Relaxed structures: WAlO4

In WAlO4, one Al atom in 8 was replaced by Ti, V or Ir. All runs used one cell of 48 atoms, in which the atoms and the lattice relaxed.

WAlO4 (C2/m), relaxed in r2SCAN0:
{"group": "C2/m", "cell": {"a": 9.049, "b": 5.686, "c": 4.529, "beta": 92.32}, "sites": [["Al", "4i", 0.2391, 0, 0.5111], ["O", "4i", 0.0972, 0, 0.8007], ["O", "4i", 0.1146, 0.5, 0.7779], ["O", "8j", 0.1502, 0.2541, 0.3018], ["W", "4g", 0, 0.2727, 0]]}

Ti substituting for Al in WAlO4 (C2/m), 1 in 8, relaxed in r2SCAN (doubtful: a missing or small moment may come from starting with too little spin, or none):
{"group": "C2/m", "cell": {"a": 9.196, "b": 11.39, "c": 9.195, "beta": 92.55}, "sites": [["Al", "2b", 0, 0.5, 0], ["Al", "2c", 0, 0, 0.5], ["Al", "2d", 0, 0.5, 0.5], ["Al", "4g", 0, 0.2534, 0], ["Al", "4h", 0, 0.2483, 0.5], ["O", "4i", 0.1491, 0.5, 0.3512], ["O", "4i", 0.1505, 0, 0.3492], ["O", "4i", 0.151, 0.5, 0.8494], ["O", "4i", 0.151, 0, 0.8487], ["O", "8j", 0.0982, 0.3743, 0.5981], ["O", "8j", 0.0993, 0.1245, 0.5994], ["O", "8j", 0.0995, 0.3759, 0.0995], ["O", "8j", 0.1, 0.1293, 0.1003], ["O", "8j", 0.138, 0.2494, 0.3629], ["O", "8j", 0.1382, 0.2501, 0.8612], ["Ti", "2a", 0, 0, 0], ["W", "8j", 0.2467, 0.3652, 0.7467], ["W", "8j", 0.2488, 0.3645, 0.2517]]}

Ti substituting for Al in WAlO4 (C2/m), 1 in 8, relaxed in PBEsol:
{"group": "C2/m", "cell": {"a": 9.201, "b": 11.378, "c": 9.2, "beta": 92.47}, "sites": [["Al", "2b", 0, 0.5, 0], ["Al", "2c", 0, 0, 0.5], ["Al", "2d", 0, 0.5, 0.5], ["Al", "4g", 0, 0.2531, 0], ["Al", "4h", 0, 0.2483, 0.5], ["O", "4i", 0.149, 0.5, 0.3511], ["O", "4i", 0.1505, 0, 0.3493], ["O", "4i", 0.1508, 0.5, 0.8495], ["O", "4i", 0.151, 0, 0.8489], ["O", "8j", 0.0984, 0.3744, 0.5983], ["O", "8j", 0.0996, 0.1244, 0.5996], ["O", "8j", 0.0997, 0.3758, 0.0997], ["O", "8j", 0.1001, 0.1286, 0.1004], ["O", "8j", 0.1382, 0.2493, 0.3625], ["O", "8j", 0.1384, 0.25, 0.861], ["Ti", "2a", 0, 0, 0], ["W", "8j", 0.2468, 0.3655, 0.7469], ["W", "8j", 0.2489, 0.3649, 0.2516]]}

Ti substituting for Al in WAlO4 (C2/m), 1 in 8, relaxed in r2SCAN+rVV10 (doubtful: a missing or small moment may come from starting with too little spin, or none):
{"group": "C2/m", "cell": {"a": 9.174, "b": 11.373, "c": 9.175, "beta": 92.5}, "sites": [["Al", "2b", 0, 0.5, 0], ["Al", "2c", 0, 0, 0.5], ["Al", "2d", 0, 0.5, 0.5], ["Al", "4g", 0, 0.2534, 0], ["Al", "4h", 0, 0.2483, 0.5], ["O", "4i", 0.1487, 0.5, 0.3515], ["O", "4i", 0.1501, 0, 0.3494], ["O", "4i", 0.1506, 0.5, 0.8498], ["O", "4i", 0.1509, 0, 0.8489], ["O", "8j", 0.0983, 0.3743, 0.5981], ["O", "8j", 0.0994, 0.1244, 0.5993], ["O", "8j", 0.0995, 0.3759, 0.0995], ["O", "8j", 0.1001, 0.1293, 0.1002], ["O", "8j", 0.1377, 0.2493, 0.3629], ["O", "8j", 0.138, 0.2501, 0.8613], ["Ti", "2a", 0, 0, 0], ["W", "8j", 0.2467, 0.3653, 0.7467], ["W", "8j", 0.2488, 0.3646, 0.2517]]}

Ti substituting for Al in WAlO4 (C2/m), 1 in 8, relaxed in HSE06 (doubtful: a missing or small moment may come from starting with too little spin, or none):
{"group": "C2/m", "cell": {"a": 9.179, "b": 11.361, "c": 9.182, "beta": 92.6}, "sites": [["Al", "2b", 0, 0.5, 0], ["Al", "2c", 0, 0, 0.5], ["Al", "2d", 0, 0.5, 0.5], ["Al", "4g", 0, 0.2534, 0], ["Al", "4h", 0, 0.2483, 0.5], ["O", "4i", 0.1503, 0.5, 0.3501], ["O", "4i", 0.1512, 0, 0.8486], ["O", "4i", 0.1516, 0, 0.3482], ["O", "4i", 0.1516, 0.5, 0.8483], ["O", "8j", 0.0981, 0.3741, 0.5983], ["O", "8j", 0.0992, 0.1245, 0.5998], ["O", "8j", 0.1, 0.3757, 0.0994], ["O", "8j", 0.1, 0.1289, 0.0997], ["O", "8j", 0.1383, 0.2504, 0.8605], ["O", "8j", 0.1388, 0.2494, 0.3625], ["Ti", "2a", 0, 0, 0], ["W", "8j", 0.2466, 0.3651, 0.7467], ["W", "8j", 0.249, 0.3642, 0.2515]]}

V substituting for Al in WAlO4 (C2/m), 1 in 8, spin-polarized, relaxed in r2SCAN:
{"group": "C2/m", "cell": {"a": 9.175, "b": 11.438, "c": 9.175, "beta": 92.59}, "sites": [["Al", "2b", 0, 0.5, 0], ["Al", "2c", 0, 0, 0.5], ["Al", "2d", 0, 0.5, 0.5], ["Al", "4g", 0, 0.2523, 0], ["Al", "4h", 0, 0.2499, 0.5], ["O", "4i", 0.1502, 0, 0.3491], ["O", "4i", 0.1504, 0.5, 0.3505], ["O", "4i", 0.151, 0.5, 0.8496], ["O", "4i", 0.1518, 0, 0.8472], ["O", "8j", 0.0982, 0.3749, 0.5988], ["O", "8j", 0.0991, 0.1246, 0.5993], ["O", "8j", 0.0998, 0.3761, 0.0996], ["O", "8j", 0.1022, 0.1319, 0.1016], ["O", "8j", 0.1376, 0.2496, 0.8597], ["O", "8j", 0.1395, 0.2499, 0.3631], ["V", "2a", 0, 0, 0], ["W", "8j", 0.2487, 0.3658, 0.7487], ["W", "8j", 0.2494, 0.3653, 0.2514]]}

V substituting for Al in WAlO4 (C2/m), 1 in 8, spin-polarized, relaxed in PBEsol:
{"group": "C2/m", "cell": {"a": 9.182, "b": 11.405, "c": 9.182, "beta": 92.49}, "sites": [["Al", "2b", 0, 0.5, 0], ["Al", "2c", 0, 0, 0.5], ["Al", "2d", 0, 0.5, 0.5], ["Al", "4g", 0, 0.2513, 0], ["Al", "4h", 0, 0.2498, 0.5], ["O", "4i", 0.1501, 0.5, 0.8496], ["O", "4i", 0.1504, 0.5, 0.3502], ["O", "4i", 0.1507, 0, 0.3498], ["O", "4i", 0.1509, 0, 0.8486], ["O", "8j", 0.0983, 0.3751, 0.5988], ["O", "8j", 0.0992, 0.1245, 0.5998], ["O", "8j", 0.1001, 0.3756, 0.0995], ["O", "8j", 0.1018, 0.1284, 0.1013], ["O", "8j", 0.1379, 0.2495, 0.8603], ["O", "8j", 0.1394, 0.2499, 0.3624], ["V", "2a", 0, 0, 0], ["W", "8j", 0.2483, 0.366, 0.7486], ["W", "8j", 0.2495, 0.3655, 0.2511]]}

V substituting for Al in WAlO4 (C2/m), 1 in 8, spin-polarized, relaxed in r2SCAN+rVV10:
{"group": "C2/m", "cell": {"a": 9.153, "b": 11.421, "c": 9.154, "beta": 92.53}, "sites": [["Al", "2b", 0, 0.5, 0], ["Al", "2c", 0, 0, 0.5], ["Al", "2d", 0, 0.5, 0.5], ["Al", "4g", 0, 0.2523, 0], ["Al", "4h", 0, 0.2499, 0.5], ["O", "4i", 0.15, 0, 0.3494], ["O", "4i", 0.1501, 0.5, 0.3509], ["O", "4i", 0.1507, 0.5, 0.85], ["O", "4i", 0.1516, 0, 0.8474], ["O", "8j", 0.0981, 0.3749, 0.5988], ["O", "8j", 0.0991, 0.1246, 0.5993], ["O", "8j", 0.0998, 0.3761, 0.0995], ["O", "8j", 0.1022, 0.1319, 0.1016], ["O", "8j", 0.1374, 0.2496, 0.8599], ["O", "8j", 0.1393, 0.2499, 0.3633], ["V", "2a", 0, 0, 0], ["W", "8j", 0.2487, 0.3658, 0.7487], ["W", "8j", 0.2494, 0.3653, 0.2514]]}

V substituting for Al in WAlO4 (C2/m), 1 in 8, spin-polarized, relaxed in HSE06:
{"group": "C2/m", "cell": {"a": 9.161, "b": 11.414, "c": 9.161, "beta": 92.65}, "sites": [["Al", "2b", 0, 0.5, 0], ["Al", "2c", 0, 0, 0.5], ["Al", "2d", 0, 0.5, 0.5], ["Al", "4g", 0, 0.2526, 0], ["Al", "4h", 0, 0.2499, 0.5], ["O", "4i", 0.151, 0, 0.3482], ["O", "4i", 0.1512, 0.5, 0.3498], ["O", "4i", 0.152, 0.5, 0.8487], ["O", "4i", 0.1525, 0, 0.8464], ["O", "8j", 0.0984, 0.3747, 0.5989], ["O", "8j", 0.0993, 0.1248, 0.5994], ["O", "8j", 0.0999, 0.3761, 0.0997], ["O", "8j", 0.1025, 0.1327, 0.1019], ["O", "8j", 0.1382, 0.2496, 0.8591], ["O", "8j", 0.1401, 0.25, 0.3626], ["V", "2a", 0, 0, 0], ["W", "8j", 0.2488, 0.3655, 0.7487], ["W", "8j", 0.2495, 0.3652, 0.2514]]}

V substituting for Al in WAlO4 (C2/m), 1 in 8, spin-polarized, relaxed in r2SCAN0:
{"group": "C2/m", "cell": {"a": 9.114, "b": 11.376, "c": 9.115, "beta": 92.61}, "sites": [["Al", "2b", 0, 0.5, 0], ["Al", "2c", 0, 0, 0.5], ["Al", "2d", 0, 0.5, 0.5], ["Al", "4g", 0, 0.2528, 0], ["Al", "4h", 0, 0.2499, 0.5], ["O", "4i", 0.1506, 0, 0.3484], ["O", "4i", 0.1508, 0.5, 0.3502], ["O", "4i", 0.1519, 0.5, 0.8491], ["O", "4i", 0.1525, 0, 0.8463], ["O", "8j", 0.0984, 0.3746, 0.5989], ["O", "8j", 0.0993, 0.1248, 0.5993], ["O", "8j", 0.0998, 0.3761, 0.0997], ["O", "8j", 0.1025, 0.1333, 0.1019], ["O", "8j", 0.1378, 0.2496, 0.8593], ["O", "8j", 0.1397, 0.25, 0.363], ["V", "2a", 0, 0, 0], ["W", "8j", 0.2488, 0.3653, 0.7486], ["W", "8j", 0.2494, 0.365, 0.2515]]}

Ir substituting for Al in WAlO4 (C2/m), 1 in 8, relaxed in r2SCAN:
{"group": "C2/m", "cell": {"a": 9.182, "b": 11.451, "c": 9.185, "beta": 92.51}, "sites": [["Al", "2b", 0, 0.5, 0], ["Al", "2c", 0, 0, 0.5], ["Al", "2d", 0, 0.5, 0.5], ["Al", "4g", 0, 0.2542, 0], ["Al", "4h", 0, 0.2496, 0.5], ["Ir", "2a", 0, 0, 0], ["O", "4i", 0.1499, 0, 0.3475], ["O", "4i", 0.1502, 0.5, 0.3509], ["O", "4i", 0.1527, 0.5, 0.8498], ["O", "4i", 0.153, 0, 0.8458], ["O", "8j", 0.0981, 0.3752, 0.5986], ["O", "8j", 0.0992, 0.1248, 0.5986], ["O", "8j", 0.0992, 0.3762, 0.0997], ["O", "8j", 0.1024, 0.134, 0.1018], ["O", "8j", 0.1377, 0.2493, 0.8595], ["O", "8j", 0.1394, 0.2503, 0.3633], ["W", "8j", 0.2481, 0.3653, 0.7478], ["W", "8j", 0.2497, 0.3656, 0.2517]]}

Ir substituting for Al in WAlO4 (C2/m), 1 in 8, relaxed in PBEsol:
{"group": "C2/m", "cell": {"a": 9.188, "b": 11.432, "c": 9.191, "beta": 92.43}, "sites": [["Al", "2b", 0, 0.5, 0], ["Al", "2c", 0, 0, 0.5], ["Al", "2d", 0, 0.5, 0.5], ["Al", "4g", 0, 0.2539, 0], ["Al", "4h", 0, 0.2496, 0.5], ["Ir", "2a", 0, 0, 0], ["O", "4i", 0.1501, 0, 0.3476], ["O", "4i", 0.1503, 0.5, 0.3507], ["O", "4i", 0.152, 0, 0.847], ["O", "4i", 0.1524, 0.5, 0.8497], ["O", "8j", 0.0983, 0.3754, 0.5988], ["O", "8j", 0.0992, 0.1247, 0.5989], ["O", "8j", 0.0995, 0.3762, 0.0998], ["O", "8j", 0.1023, 0.1325, 0.1017], ["O", "8j", 0.1379, 0.2492, 0.8596], ["O", "8j", 0.1396, 0.2504, 0.3628], ["W", "8j", 0.248, 0.3654, 0.7479], ["W", "8j", 0.2499, 0.366, 0.2514]]}

Ir substituting for Al in WAlO4 (C2/m), 1 in 8, relaxed in r2SCAN+rVV10:
{"group": "C2/m", "cell": {"a": 9.16, "b": 11.434, "c": 9.164, "beta": 92.46}, "sites": [["Al", "2b", 0, 0.5, 0], ["Al", "2c", 0, 0, 0.5], ["Al", "2d", 0, 0.5, 0.5], ["Al", "4g", 0, 0.2543, 0], ["Al", "4h", 0, 0.2496, 0.5], ["Ir", "2a", 0, 0, 0], ["O", "4i", 0.1495, 0, 0.3477], ["O", "4i", 0.1499, 0.5, 0.3512], ["O", "4i", 0.1524, 0.5, 0.8502], ["O", "4i", 0.1529, 0, 0.8459], ["O", "8j", 0.0981, 0.3752, 0.5986], ["O", "8j", 0.0992, 0.3763, 0.0998], ["O", "8j", 0.0992, 0.1247, 0.5985], ["O", "8j", 0.1024, 0.134, 0.1017], ["O", "8j", 0.1376, 0.2492, 0.8597], ["O", "8j", 0.1392, 0.2502, 0.3634], ["W", "8j", 0.2481, 0.3653, 0.7479], ["W", "8j", 0.2496, 0.3656, 0.2517]]}

Ir substituting for Al in WAlO4 (C2/m), 1 in 8, relaxed in HSE06:
{"group": "C2/m", "cell": {"a": 9.166, "b": 11.424, "c": 9.168, "beta": 92.58}, "sites": [["Al", "2b", 0, 0.5, 0], ["Al", "2c", 0, 0, 0.5], ["Al", "2d", 0, 0.5, 0.5], ["Al", "4g", 0, 0.2539, 0], ["Al", "4h", 0, 0.2497, 0.5], ["Ir", "2a", 0, 0, 0], ["O", "4i", 0.1509, 0, 0.347], ["O", "4i", 0.1512, 0.5, 0.35], ["O", "4i", 0.1532, 0.5, 0.8487], ["O", "4i", 0.1534, 0, 0.8452], ["O", "8j", 0.0983, 0.375, 0.5988], ["O", "8j", 0.0993, 0.1249, 0.5989], ["O", "8j", 0.0995, 0.3762, 0.0999], ["O", "8j", 0.1028, 0.1341, 0.1021], ["O", "8j", 0.1381, 0.2494, 0.8589], ["O", "8j", 0.1401, 0.2503, 0.3627], ["W", "8j", 0.2483, 0.3651, 0.748], ["W", "8j", 0.2498, 0.3654, 0.2515]]}

Ir substituting for Al in WAlO4 (C2/m), 1 in 8, relaxed in r2SCAN0:
{"group": "C2/m", "cell": {"a": 9.119, "b": 11.386, "c": 9.121, "beta": 92.55}, "sites": [["Al", "2b", 0, 0.5, 0], ["Al", "2c", 0, 0, 0.5], ["Al", "2d", 0, 0.5, 0.5], ["Al", "4g", 0, 0.2541, 0], ["Al", "4h", 0, 0.2497, 0.5], ["Ir", "2a", 0, 0, 0], ["O", "4i", 0.1504, 0, 0.3472], ["O", "4i", 0.1507, 0.5, 0.3505], ["O", "4i", 0.1531, 0.5, 0.8492], ["O", "4i", 0.1538, 0, 0.8448], ["O", "8j", 0.0982, 0.3749, 0.5988], ["O", "8j", 0.0994, 0.3762, 0.0999], ["O", "8j", 0.0994, 0.125, 0.5987], ["O", "8j", 0.1028, 0.1348, 0.1021], ["O", "8j", 0.1379, 0.2493, 0.859], ["O", "8j", 0.1398, 0.2501, 0.3631], ["W", "8j", 0.2483, 0.365, 0.748], ["W", "8j", 0.2495, 0.3652, 0.2517]]}
